Relaxed structures: Na4Br3Cl

Hydrostatic pressure was applied to Na4Br3Cl. The atoms and the lattice relaxed at each pressure.

Na4Br3Cl (Pm-3m), relaxed in BLYP (SIESTA):
{"group": "Pm-3m", "cell": {"a": 6.066}, "sites": [["Br", "3c", 0, 0.5, 0.5], ["Cl", "1a", 0, 0, 0], ["Na", "1b", 0.5, 0.5, 0.5], ["Na", "3d", 0, 0, 0.5]]}

Na4Br3Cl (Pm-3m), at 0.5 GPa, relaxed in PBEsol (Quantum ESPRESSO):
{"group": "Pm-3m", "cell": {"a": 5.82}, "sites": [["Br", "3c", 0, 0.5, 0.5], ["Cl", "1a", 0, 0, 0], ["Na", "1b", 0.5, 0.5, 0.5], ["Na", "3d", 0, 0, 0.5]]}

Na4Br3Cl (Pm-3m), at 0.5 GPa, relaxed in rev-vdW-DF2 (VASP):
{"group": "Pm-3m", "cell": {"a": 5.82}, "sites": [["Br", "3c", 0, 0.5, 0.5], ["Cl", "1a", 0, 0, 0], ["Na", "1b", 0.5, 0.5, 0.5], ["Na", "3d", 0, 0, 0.5]]}

Na4Br3Cl (Pm-3m), at 0.5 GPa, relaxed in BLYP (SIESTA):
{"group": "Pm-3m", "cell": {"a": 6.01}, "sites": [["Br", "3c", 0, 0.5, 0.5], ["Cl", "1a", 0, 0, 0], ["Na", "1b", 0.5, 0.5, 0.5], ["Na", "3d", 0, 0, 0.5]]}

Na4Br3Cl (Pm-3m), at 1 GPa, relaxed in PBEsol (Quantum ESPRESSO):
{"group": "Pm-3m", "cell": {"a": 5.782}, "sites": [["Br", "3c", 0, 0.5, 0.5], ["Cl", "1a", 0, 0, 0], ["Na", "1b", 0.5, 0.5, 0.5], ["Na", "3d", 0, 0, 0.5]]}

Na4Br3Cl (Pm-3m), at 1 GPa, relaxed in rev-vdW-DF2 (VASP):
{"group": "Pm-3m", "cell": {"a": 5.784}, "sites": [["Br", "3c", 0, 0.5, 0.5], ["Cl", "1a", 0, 0, 0], ["Na", "1b", 0.5, 0.5, 0.5], ["Na", "3d", 0, 0, 0.5]]}

Na4Br3Cl (Pm-3m), at 1 GPa, relaxed in BLYP (SIESTA):
{"group": "Pm-3m", "cell": {"a": 5.966}, "sites": [["Br", "3c", 0, 0.5, 0.5], ["Cl", "1a", 0, 0, 0], ["Na", "1b", 0.5, 0.5, 0.5], ["Na", "3d", 0, 0, 0.5]]}

Na4Br3Cl (Pm-3m), at 1.5 GPa, relaxed in PBEsol (Quantum ESPRESSO):
{"group": "Pm-3m", "cell": {"a": 5.749}, "sites": [["Br", "3c", 0, 0.5, 0.5], ["Cl", "1a", 0, 0, 0], ["Na", "1b", 0.5, 0.5, 0.5], ["Na", "3d", 0, 0, 0.5]]}

Na4Br3Cl (Pm-3m), at 1.5 GPa, relaxed in rev-vdW-DF2 (VASP):
{"group": "Pm-3m", "cell": {"a": 5.75}, "sites": [["Br", "3c", 0, 0.5, 0.5], ["Cl", "1a", 0, 0, 0], ["Na", "1b", 0.5, 0.5, 0.5], ["Na", "3d", 0, 0, 0.5]]}

Na4Br3Cl (Pm-3m), at 1.5 GPa, relaxed in BLYP (SIESTA):
{"group": "Pm-3m", "cell": {"a": 5.925}, "sites": [["Br", "3c", 0, 0.5, 0.5], ["Cl", "1a", 0, 0, 0], ["Na", "1b", 0.5, 0.5, 0.5], ["Na", "3d", 0, 0, 0.5]]}

Na4Br3Cl (Pm-3m), at 2 GPa, relaxed in PBEsol (Quantum ESPRESSO):
{"group": "Pm-3m", "cell": {"a": 5.717}, "sites": [["Br", "3c", 0, 0.5, 0.5], ["Cl", "1a", 0, 0, 0], ["Na", "1b", 0.5, 0.5, 0.5], ["Na", "3d", 0, 0, 0.5]]}

Na4Br3Cl (Pm-3m), at 2 GPa, relaxed in rev-vdW-DF2 (VASP):
{"group": "Pm-3m", "cell": {"a": 5.72}, "sites": [["Br", "3c", 0, 0.5, 0.5], ["Cl", "1a", 0, 0, 0], ["Na", "1b", 0.5, 0.5, 0.5], ["Na", "3d", 0, 0, 0.5]]}

Na4Br3Cl (Pm-3m), at 2 GPa, relaxed in BLYP (SIESTA):
{"group": "Pm-3m", "cell": {"a": 5.886}, "sites": [["Br", "3c", 0, 0.5, 0.5], ["Cl", "1a", 0, 0, 0], ["Na", "1b", 0.5, 0.5, 0.5], ["Na", "3d", 0, 0, 0.5]]}
